Crystal record: V3AsP (P4/m)

The starting structure is that of V3As2 (P4/m), with the As on one of its sites replaced by P.

VASP relaxed the atoms and the lattice in PBE, with PBE PAW potentials (P, V_pv, As), a 520 eV cutoff, Gaussian smearing of 0.1 eV and 3×3×8 k-points along the computed cell's own vectors. The spins are collinear and spin–orbit coupling is left out, so no moment has an orbital part. An atom's moment is the part within a sphere round it, so the atoms' moments needn't add up to the cell's. In a test, such moments on V to Ni lay typically 0.2 to 0.4 μB from measured ordered moments. In a test, a search of spin orders like the one below ended with antiparallel spins for three in four known antiferromagnets, and with parallel ones for seven in eight ferromagnets.

Computing times, on virtual CPUs of a shared Intel Xeon server
Method | k-points | Work | Runs | Total CPU time
PBE (VASP) | 3×3×8 | 1 cell of 20 atoms, relaxed | 3 | 82 min
A total includes any relaxation, mostly from another method's geometry, and further runs for band edges, spin states, other properties or references, whose cells and meshes can differ.

The PBE formation energy is against the pure elements, each relaxed by the same method, and has no fitted corrections. In a test on known compounds, such values lay typically 0.05 eV per atom from measured enthalpies, and over 0.18 in one case of ten. It doesn't show whether the crystal is stable against other compounds.

Net spin moment of the 20-atom cell: PBE gives 2.67 μB
Formation energy: PBE gives −0.668 eV/atom
Volume: PBE gives 13.85 Å³ per atom

In PBE the state given has parallel spins, and no gap or one of under 0.1 eV. Its spins started with sizes of 2.5 μB on V. The crystal was first relaxed from a start with parallel spins, and one other pattern of signs was then tried at that geometry. The first state is the one given. The other had antiparallel spins that cancel, and lay within 1 meV per atom of V of it, above or below. So small a difference leaves the true order open. The relaxation kept the symmetry of the atoms and their starting spins. Any distortions of under 0.02 Å were then averaged out.

The crystal is tetragonal, P4/m (No. 83), with a = 9.219 Å, c = 3.260 Å. These and the sites are of the conventional cell, and the computed one has 20 atoms.

Element | Site | Position | Spin moment in PBE (μB)
P | 4k | 0.2517, 0.0864, 1/2 | −0.01
V | 4k | 0.3605, 0.3159, 1/2 | 0.24
V | 4j | 0.1016, 0.2114, 0 | −0.07
V | 2f | 0, 1/2, 1/2 | 0.98
V | 1b | 0, 0, 1/2 | 0.01
V | 1c | 1/2, 1/2, 0 | −0.13
As | 4j | 0.2121, 0.4630, 0 | −0.02